Relaxed structures: AuCuBi2O2Se2

In AuCuBi2O2Se2, every Bi atom was replaced by As, In or Sb. Each began in the structure of AuCuBi2O2Se2, and the atoms and the lattice relaxed within its symmetry.

AuCuBi2O2Se2 (P-4m2), unstable to distortion according to a learned potential, relaxed in r2SCAN (VASP):
{"group": "P-4m2", "cell": {"a": 3.928, "c": 9.462}, "sites": [["Au", "1a", 0, 0, 0], ["Bi", "2g", 0, 0.5, 0.3666], ["Cu", "1b", 0.5, 0.5, 0], ["O", "1c", 0.5, 0.5, 0.5], ["O", "1d", 0, 0, 0.5], ["Se", "2g", 0, 0.5, 0.8077]]}

AuCuBi2O2Se2 (P-4m2), unstable to distortion according to a learned potential, relaxed in TM (VASP):
{"group": "P-4m2", "cell": {"a": 3.924, "c": 9.232}, "sites": [["Au", "1a", 0, 0, 0], ["Bi", "2g", 0, 0.5, 0.3623], ["Cu", "1b", 0.5, 0.5, 0], ["O", "1c", 0.5, 0.5, 0.5], ["O", "1d", 0, 0, 0.5], ["Se", "2g", 0, 0.5, 0.806]]}

AuCuAs2O2Se2 (P-4m2), unstable to distortion according to a learned potential, relaxed in PBEsol (VASP):
{"group": "P-4m2", "cell": {"a": 3.653, "c": 9.107}, "sites": [["As", "2g", 0, 0.5, 0.3792], ["Au", "1a", 0, 0, 0], ["Cu", "1b", 0.5, 0.5, 0], ["O", "1c", 0.5, 0.5, 0.5], ["O", "1d", 0, 0, 0.5], ["Se", "2g", 0, 0.5, 0.7877]]}

AuCuAs2O2Se2 (P-4m2), unstable to distortion according to a learned potential, relaxed in TM (VASP):
{"group": "P-4m2", "cell": {"a": 3.663, "c": 9.07}, "sites": [["As", "2g", 0, 0.5, 0.3784], ["Au", "1a", 0, 0, 0], ["Cu", "1b", 0.5, 0.5, 0], ["O", "1c", 0.5, 0.5, 0.5], ["O", "1d", 0, 0, 0.5], ["Se", "2g", 0, 0.5, 0.7867]]}

AuCuIn2O2Se2 (P-4m2), unstable to distortion according to a learned potential, relaxed in PBEsol (VASP):
{"group": "P-4m2", "cell": {"a": 3.832, "c": 9.138}, "sites": [["Au", "1a", 0, 0, 0], ["Cu", "1b", 0.5, 0.5, 0], ["In", "2g", 0, 0.5, 0.3857], ["O", "1c", 0.5, 0.5, 0.5], ["O", "1d", 0, 0, 0.5], ["Se", "2g", 0, 0.5, 0.8025]]}

AuCuIn2O2Se2 (P-4m2), unstable to distortion according to a learned potential, relaxed in TM (VASP):
{"group": "P-4m2", "cell": {"a": 3.832, "c": 9.053}, "sites": [["Au", "1a", 0, 0, 0], ["Cu", "1b", 0.5, 0.5, 0], ["In", "2g", 0, 0.5, 0.383], ["O", "1c", 0.5, 0.5, 0.5], ["O", "1d", 0, 0, 0.5], ["Se", "2g", 0, 0.5, 0.7971]]}

AuCuSb2O2Se2 (P-4m2), unstable to distortion according to a learned potential, relaxed in PBEsol (VASP):
{"group": "P-4m2", "cell": {"a": 3.796, "c": 9.31}, "sites": [["Au", "1a", 0, 0, 0], ["Cu", "1b", 0.5, 0.5, 0], ["O", "1c", 0.5, 0.5, 0.5], ["O", "1d", 0, 0, 0.5], ["Sb", "2g", 0, 0.5, 0.3683], ["Se", "2g", 0, 0.5, 0.8005]]}

AuCuSb2O2Se2 (P-4m2), unstable to distortion according to a learned potential, relaxed in TM (VASP):
{"group": "P-4m2", "cell": {"a": 3.804, "c": 9.232}, "sites": [["Au", "1a", 0, 0, 0], ["Cu", "1b", 0.5, 0.5, 0], ["O", "1c", 0.5, 0.5, 0.5], ["O", "1d", 0, 0, 0.5], ["Sb", "2g", 0, 0.5, 0.3673], ["Se", "2g", 0, 0.5, 0.7984]]}

AuCuIn2O2Se2 (P-4m2), held on the lattice of AuCuBi2O2Se2, relaxed in r2SCAN (VASP):
{"group": "P-4m2", "cell": {"a": 3.928, "c": 9.458}, "sites": [["Au", "1a", 0, 0, 0], ["Cu", "1b", 0.5, 0.5, 0], ["In", "2g", 0, 0.5, 0.3934], ["O", "1c", 0.5, 0.5, 0.5], ["O", "1d", 0, 0, 0.5], ["Se", "2g", 0, 0.5, 0.8077]]}

AuCuIn2O2Se2 (P-4m2), held on the lattice of AuCuBi2O2Se2, relaxed in PBEsol (VASP):
{"group": "P-4m2", "cell": {"a": 3.904, "c": 9.31}, "sites": [["Au", "1a", 0, 0, 0], ["Cu", "1b", 0.5, 0.5, 0], ["In", "2g", 0, 0.5, 0.3905], ["O", "1c", 0.5, 0.5, 0.5], ["O", "1d", 0, 0, 0.5], ["Se", "2g", 0, 0.5, 0.8105]]}

AuCuIn2O2Se2 (P-4m2), held on the lattice of AuCuBi2O2Se2, relaxed in TM (VASP):
{"group": "P-4m2", "cell": {"a": 3.924, "c": 9.23}, "sites": [["Au", "1a", 0, 0, 0], ["Cu", "1b", 0.5, 0.5, 0], ["In", "2g", 0, 0.5, 0.3888], ["O", "1c", 0.5, 0.5, 0.5], ["O", "1d", 0, 0, 0.5], ["Se", "2g", 0, 0.5, 0.8043]]}
